Relaxed structures: MgZnF4

In strained MgZnF4, one Zn atom in 4 was replaced by Al or Ga. All runs used one cell of 24 atoms, in which the atoms and the lattice normal to the strained plane relaxed.

Al substituting for Zn in MgZnF4 (Cmmm), under -2% of biaxial strain in the (001) plane ({001} on the underlying tetragonal axes), 1 in 4, relaxed in PBE (Quantum ESPRESSO):
{"group": "Immm", "cell": {"a": 6.568, "b": 6.591, "c": 12.892}, "sites": [["Al", "2a", 0, 0, 0], ["F", "4e", 0.2119, 0.5, 0.5], ["F", "4f", 0.1922, 0.5, 0], ["F", "8l", 0, 0.1899, 0.1048], ["F", "8l", 0, 0.2062, 0.3781], ["F", "8m", 0.1893, 0.5, 0.2463], ["Mg", "4j", 0, 0.5, 0.1214], ["Mg", "4j", 0, 0.5, 0.3725], ["Zn", "2c", 0, 0, 0.5], ["Zn", "4i", 0, 0, 0.2542]]}

Ga substituting for Zn in MgZnF4 (Cmmm), under -2% of biaxial strain in the (001) plane ({001} on the underlying tetragonal axes), 1 in 4, relaxed in PBE (Quantum ESPRESSO):
{"group": "Immm", "cell": {"a": 6.568, "b": 6.591, "c": 12.94}, "sites": [["F", "4e", 0.1874, 0.5, 0.5], ["F", "4f", 0.1912, 0.5, 0], ["F", "8l", 0, 0.2004, 0.376], ["F", "8l", 0, 0.2015, 0.129], ["F", "8m", 0.192, 0.5, 0.2496], ["Ga", "2a", 0, 0, 0], ["Mg", "4j", 0, 0.5, 0.1252], ["Mg", "4j", 0, 0.5, 0.3729], ["Zn", "2c", 0, 0, 0.5], ["Zn", "4i", 0, 0, 0.253]]}
